MnPdCo2Ni4 (Pmm2)

This crystal was modelled from MnFeCo2Ni4 (Pmm2; itself made from Ni3Fe by substitution) by replacing Fe by Pd.

Structure relaxed by PBEsol in the program VASP. Relaxed separately: the machine-learned potential PET-OMat-S.

Computing times, on virtual CPUs of a shared server
Method | k-points | One run
PBEsol (VASP) | 10×10×5 | 2.2 min on 12 CPUs
PET-OMat-S | n/a | under 1 s on 1 CPU
One run is the wall time to compute the 8-atom cell from scratch, at fixed geometry with those k-points, plus any analysis of its bands, orbitals and charges, which differs between methods.

The density of states is a broadened average over interpolated bands, and can be 20% or more from the value at the Fermi level itself. The formation energy's elemental references include antiferromagnetic fcc Mn. The spins were started parallel, and another order may lie lower.

The crystal is orthorhombic (Pmm2). Its primitive cell in fractional coordinates:
a, b, c = 3.542, 3.518, 7.116 Å; α, β, γ = 90°, 90°, 90°
Mn 0 0 0.0008
Pd 0 0 0.501
Co 0.5 0 0.7582
Co 0.5 0.5 0.9982
Ni 0 0.5 0.7568
Ni 0 0.5 0.2416
Ni 0.5 0 0.2413
Ni 0.5 0.5 0.5021

At 0 K, PET-OMat-S finds no imaginary vibration in a supercell of 32 atoms. In PBEsol it is unstable against its elements.

Property | PBEsol | PET-OMat-S
Formation energy (eV/atom) | 0.033 | 0.000
Spin moment per atom (μB) | 0.99 | n/a
Volume per atom (Å³) | 11.08 | 11.62
Bulk modulus (GPa) | n/a | 164
Density of states at E_F (states/eV per atom) | 1.52 | n/a

It has no band gap in PBEsol, and the states at the Fermi level are mainly Ni d and Co d. In Quantum ESPRESSO, PBEsol gives a spin moment per atom of 1.08 μB.